Relaxed structures: VW5N6

One point defect at a time was put into VW5N6: N vacancy (site 1 of 3); W vacancy (site 2 of 3); W vacancy (site 3 of 3). The perfect cell has 48 atoms. Its lattice was held, and the atoms relaxed.

VW5N6 (P-6m2), relaxed in r2SCAN:
{"group": "P-6m2", "cell": {"a": 2.838, "c": 17.068}, "sites": [["N", "2h", "1/3", "2/3", 0.0856], ["N", "2h", "1/3", "2/3", 0.2569], ["N", "2h", "1/3", "2/3", 0.422], ["V", "1b", 0, 0, 0.5], ["W", "1a", 0, 0, 0], ["W", "2g", 0, 0, 0.1703], ["W", "2g", 0, 0, 0.34]]}

A neutral N vacancy (site 1 of 3) in VW5N6 (P-6m2), 48-atom cell, relaxed in r2SCAN:
{"group": "P3m1", "cell": {"a": 5.677, "c": 17.068}, "sites": [["N", "1a", 0, 0, 0.0797], ["N", "1a", 0, 0, 0.2539], ["N", "1a", 0, 0, 0.4219], ["N", "1a", 0, 0, 0.5807], ["N", "1a", 0, 0, 0.7481], ["N", "3d", 0.0002, 0.5001, 0.4225], ["N", "3d", 0.0005, 0.5002, 0.5794], ["N", "3d", 0.0006, 0.5003, 0.2569], ["N", "3d", 0.0035, 0.5017, 0.9141], ["N", "3d", 0.5018, 0.0036, 0.7444], ["N", "3d", 0.5022, 0.0044, 0.0831], ["V", "1c", "2/3", "1/3", 0.5006], ["V", "3d", 0.1671, 0.3341, 0.5006], ["W", "1c", "2/3", "1/3", 0.169], ["W", "1c", "2/3", "1/3", 0.3396], ["W", "1c", "2/3", "1/3", 0.6612], ["W", "1c", "2/3", "1/3", 0.8314], ["W", "1c", "2/3", "1/3", 0.9987], ["W", "3d", 0.1638, 0.3276, 0.9972], ["W", "3d", 0.164, 0.328, 0.8318], ["W", "3d", 0.1668, 0.3335, 0.3396], ["W", "3d", 0.1675, 0.335, 0.6617], ["W", "3d", 0.1684, 0.3367, 0.1687]]}

A neutral N vacancy (site 1 of 3) in VW5N6 (P-6m2), 48-atom cell, relaxed in PBEsol:
{"group": "P3m1", "cell": {"a": 5.656, "c": 16.971}, "sites": [["N", "1b", "1/3", "2/3", 0.0796], ["N", "1b", "1/3", "2/3", 0.2541], ["N", "1b", "1/3", "2/3", 0.4224], ["N", "1b", "1/3", "2/3", 0.58], ["N", "1b", "1/3", "2/3", 0.7483], ["N", "3d", 0.3298, 0.1649, 0.0835], ["N", "3d", 0.3301, 0.1651, 0.7444], ["N", "3d", 0.3336, 0.1668, 0.4229], ["N", "3d", 0.334, 0.167, 0.5789], ["N", "3d", 0.3341, 0.167, 0.2564], ["N", "3d", 0.3367, 0.1684, 0.9142], ["V", "1a", 0, 0, 0.5006], ["V", "3d", 0.5003, 0.0006, 0.5006], ["W", "1a", 0, 0, 0.1692], ["W", "1a", 0, 0, 0.3395], ["W", "1a", 0, 0, 0.661], ["W", "1a", 0, 0, 0.8313], ["W", "1a", 0, 0, 0.9991], ["W", "3d", 0.0041, 0.502, 0.8315], ["W", "3d", 0.0043, 0.5021, 0.9977], ["W", "3d", 0.5, 0, 0.3395], ["W", "3d", 0.5006, 0.0013, 0.6616], ["W", "3d", 0.5007, 0.0015, 0.1688]]}

A neutral W vacancy (site 2 of 3) in VW5N6 (P-6m2), 48-atom cell, relaxed in r2SCAN:
{"group": "P3m1", "cell": {"a": 5.677, "c": 17.068}, "sites": [["N", "1b", "1/3", "2/3", 0.0911], ["N", "1b", "1/3", "2/3", 0.2518], ["N", "1b", "1/3", "2/3", 0.418], ["N", "1b", "1/3", "2/3", 0.5764], ["N", "1b", "1/3", "2/3", 0.7425], ["N", "1b", "1/3", "2/3", 0.9225], ["N", "3d", 0.3315, 0.1657, 0.9222], ["N", "3d", 0.3322, 0.1661, 0.4186], ["N", "3d", 0.333, 0.1665, 0.5755], ["N", "3d", 0.3345, 0.1672, 0.7393], ["N", "3d", 0.3365, 0.1683, 0.2567], ["N", "3d", 0.3367, 0.1684, 0.0865], ["V", "1a", 0, 0, 0.4971], ["V", "3d", 0.5013, 0.0026, 0.4978], ["W", "1a", 0, 0, 0.0115], ["W", "1a", 0, 0, 0.3324], ["W", "1a", 0, 0, 0.6596], ["W", "1a", 0, 0, 0.8395], ["W", "3d", 0.0017, 0.5009, 0.1704], ["W", "3d", 0.5014, 0.0027, 0.0028], ["W", "3d", 0.5015, 0.0029, 0.6584], ["W", "3d", 0.5022, 0.0044, 0.3376], ["W", "3d", 0.51, 0.02, 0.83]]}

A neutral W vacancy (site 2 of 3) in VW5N6 (P-6m2), 48-atom cell, relaxed in PBEsol:
{"group": "P3m1", "cell": {"a": 5.656, "c": 16.971}, "sites": [["N", "1b", "1/3", "2/3", 0.0909], ["N", "1b", "1/3", "2/3", 0.2518], ["N", "1b", "1/3", "2/3", 0.4184], ["N", "1b", "1/3", "2/3", 0.576], ["N", "1b", "1/3", "2/3", 0.7442], ["N", "1b", "1/3", "2/3", 0.9221], ["N", "3d", 0.3319, 0.1659, 0.9196], ["N", "3d", 0.3323, 0.1662, 0.419], ["N", "3d", 0.3333, 0.1666, 0.5755], ["N", "3d", 0.3345, 0.1673, 0.7424], ["N", "3d", 0.335, 0.1675, 0.0862], ["N", "3d", 0.3358, 0.1679, 0.2563], ["V", "1a", 0, 0, 0.4976], ["V", "3d", 0.5009, 0.0017, 0.4983], ["W", "1a", 0, 0, 0.0094], ["W", "1a", 0, 0, 0.3327], ["W", "1a", 0, 0, 0.6604], ["W", "1a", 0, 0, 0.8354], ["W", "3d", 0.0003, 0.5001, 0.17], ["W", "3d", 0.5006, 0.0012, 0.6591], ["W", "3d", 0.5016, 0.0031, 0.0023], ["W", "3d", 0.5017, 0.0034, 0.8306], ["W", "3d", 0.5019, 0.0039, 0.3377]]}

A neutral W vacancy (site 3 of 3) in VW5N6 (P-6m2), 48-atom cell, relaxed in r2SCAN:
{"group": "P3m1", "cell": {"a": 5.677, "c": 17.068}, "sites": [["N", "1b", "1/3", "2/3", 0.0912], ["N", "1b", "1/3", "2/3", 0.259], ["N", "1b", "1/3", "2/3", 0.4182], ["N", "1b", "1/3", "2/3", 0.5771], ["N", "1b", "1/3", "2/3", 0.7424], ["N", "1b", "1/3", "2/3", 0.9184], ["N", "3d", 0.331, 0.1655, 0.0899], ["N", "3d", 0.333, 0.1665, 0.5759], ["N", "3d", 0.3331, 0.1665, 0.7394], ["N", "3d", 0.3337, 0.1668, 0.9167], ["N", "3d", 0.3364, 0.1682, 0.2533], ["N", "3d", 0.3405, 0.1703, 0.4225], ["V", "1a", 0, 0, 0.4926], ["V", "3d", 0.5046, 0.0091, 0.4978], ["W", "1a", 0, 0, 0.0058], ["W", "1a", 0, 0, 0.1788], ["W", "1a", 0, 0, 0.6579], ["W", "1a", 0, 0, 0.8324], ["W", "3d", 0.0005, 0.5002, 0.3397], ["W", "3d", 0.5009, 0.0017, 0.6583], ["W", "3d", 0.5025, 0.005, 0.1718], ["W", "3d", 0.5034, 0.0067, 0.0011], ["W", "3d", 0.5055, 0.011, 0.8291]]}

A neutral W vacancy (site 3 of 3) in VW5N6 (P-6m2), 48-atom cell, relaxed in PBEsol:
{"group": "P3m1", "cell": {"a": 5.656, "c": 16.971}, "sites": [["N", "1b", "1/3", "2/3", 0.0912], ["N", "1b", "1/3", "2/3", 0.2592], ["N", "1b", "1/3", "2/3", 0.4186], ["N", "1b", "1/3", "2/3", 0.5763], ["N", "1b", "1/3", "2/3", 0.7418], ["N", "1b", "1/3", "2/3", 0.9181], ["N", "3d", 0.3315, 0.1657, 0.0895], ["N", "3d", 0.3328, 0.1664, 0.5755], ["N", "3d", 0.3333, 0.1666, 0.7405], ["N", "3d", 0.3339, 0.167, 0.9161], ["N", "3d", 0.3352, 0.1676, 0.2541], ["N", "3d", 0.3401, 0.17, 0.4226], ["V", "1a", 0, 0, 0.493], ["V", "3d", 0.5041, 0.0082, 0.498], ["W", "1a", 0, 0, 0.0047], ["W", "1a", 0, 0, 0.1783], ["W", "1a", 0, 0, 0.658], ["W", "1a", 0, 0, 0.831], ["W", "3d", 0.5003, 0.0006, 0.6584], ["W", "3d", 0.5003, 0.0006, 0.3396], ["W", "3d", 0.5012, 0.0023, 0.8293], ["W", "3d", 0.5016, 0.0031, 0.0012], ["W", "3d", 0.5021, 0.0042, 0.1719]]}
